Relaxed structures: BaMg2Au

Films of BaMg2Au with (001) faces were cut to different thicknesses. Each has the bulk's composition, and bare surfaces. Indices refer to the conventional cell of the ordered crystal (Cmcm). The in-plane lattice was held at the bulk's, and all atoms relaxed.

BaMg2Au (Cmcm), relaxed in r2SCAN:
{"group": "Cmcm", "cell": {"a": 4.506, "b": 11.986, "c": 8.434}, "sites": [["Au", "4c", 0, 0.2287, 0.25], ["Ba", "4c", 0, 0.0481, 0.75], ["Mg", "8f", 0, 0.3268, 0.5612]]}

The (001) surface of BaMg2Au (Cmcm), 4.2 Å film, relaxed in r2SCAN:
4
Lattice="6.4019 0.068 0 -1.6308 4.2012 0 0 0 16.2074" pbc="T T F"
Mg 1.063 2.83 6.614
Au 2.484 0.964 8.104
Ba 4.17 4.036 8.104
Mg 1.063 2.83 9.593

The (001) surface of BaMg2Au (Cmcm), 4.2 Å film, relaxed in PBEsol:
4
Lattice="6.1916 -0.0001 0 -1.6217 4.1776 0 0 0 16.2074" pbc="T T F"
Mg 0.984 2.786 6.597
Au 2.418 0.939 8.104
Ba 3.994 3.954 8.104
Mg 0.984 2.786 9.611

The (001) surface of BaMg2Au (Cmcm), 8.4 Å film, relaxed in r2SCAN:
8
Lattice="6.4019 0.068 0 -1.6308 4.2012 0 0 0 20.402" pbc="T T F"
Mg 1.179 2.875 6.675
Ba 4.231 4.059 7.971
Au 2.559 0.994 8.136
Mg 1.053 2.826 9.763
Mg 3.718 1.443 10.639
Au 2.212 3.276 12.266
Ba 0.541 0.21 12.431
Mg 3.593 1.395 13.727

The (001) surface of BaMg2Au (Cmcm), 8.4 Å film, relaxed in PBEsol:
8
Lattice="6.1916 -0.0001 0 -1.6217 4.1776 0 0 0 20.402" pbc="T T F"
Mg 1.033 2.805 6.666
Ba 3.991 3.953 7.994
Au 2.437 0.946 8.14
Mg 0.913 2.758 9.777
Mg 3.657 1.42 10.625
Au 2.133 3.231 12.262
Ba 0.578 0.225 12.408
Mg 3.536 1.373 13.736

The (001) surface of BaMg2Au (Cmcm), 12.6 Å film, relaxed in r2SCAN:
12
Lattice="6.4019 0.068 0 -1.6308 4.2012 0 0 0 24.5966" pbc="T T F"
Mg 1.154 2.865 6.669
Ba 4.198 4.047 8.007
Au 2.513 0.976 8.15
Mg 1.067 2.831 9.751
Mg 3.652 1.418 10.71
Ba 0.507 0.197 12.298
Au 2.189 3.267 12.298
Mg 3.652 1.418 13.887
Mg 1.067 2.831 14.845
Au 2.513 0.976 16.446
Ba 4.198 4.047 16.589
Mg 1.154 2.865 17.927

The (001) surface of BaMg2Au (Cmcm), 12.6 Å film, relaxed in PBEsol:
12
Lattice="6.1916 -0.0001 0 -1.6217 4.1776 0 0 0 24.5966" pbc="T T F"
Mg 1.026 2.802 6.658
Ba 3.979 3.948 8.05
Au 2.417 0.938 8.149
Mg 0.937 2.767 9.773
Mg 3.622 1.406 10.694
Ba 0.57 0.221 12.298
Au 2.127 3.229 12.298
Mg 3.622 1.406 13.903
Mg 0.937 2.767 14.823
Au 2.417 0.938 16.448
Ba 3.979 3.948 16.547
Mg 1.026 2.802 17.938

The (001) surface of BaMg2Au (Cmcm), 16.8 Å film, relaxed in r2SCAN:
16
Lattice="6.4019 0.068 0 -1.6308 4.2012 0 0 0 28.7912" pbc="T T F"
Mg 1.189 2.879 6.647
Ba 4.237 4.062 7.978
Au 2.557 0.993 8.126
Mg 1.109 2.848 9.732
Mg 3.698 1.435 10.686
Ba 0.539 0.209 12.312
Au 2.223 3.28 12.297
Mg 3.646 1.415 13.875
Mg 1.126 2.854 14.916
Au 2.548 0.989 16.494
Ba 4.232 4.06 16.479
Mg 1.073 2.834 18.105
Mg 3.662 1.421 19.06
Au 2.214 3.276 20.665
Ba 0.534 0.207 20.813
Mg 3.582 1.39 22.144

The (001) surface of BaMg2Au (Cmcm), 16.8 Å film, relaxed in PBEsol:
16
Lattice="6.1916 -0.0001 0 -1.6217 4.1776 0 0 0 28.7912" pbc="T T F"
Mg 1.035 2.805 6.651
Ba 3.988 3.952 8.031
Au 2.436 0.946 8.138
Mg 0.951 2.773 9.766
Mg 3.635 1.411 10.684
Ba 0.573 0.222 12.334
Au 2.129 3.23 12.302
Mg 3.597 1.396 13.899
Mg 0.973 2.781 14.892
Au 2.441 0.948 16.489
Ba 3.997 3.955 16.458
Mg 0.935 2.767 18.107
Mg 3.618 1.405 19.026
Au 2.134 3.232 20.653
Ba 0.581 0.226 20.76
Mg 3.535 1.372 22.14
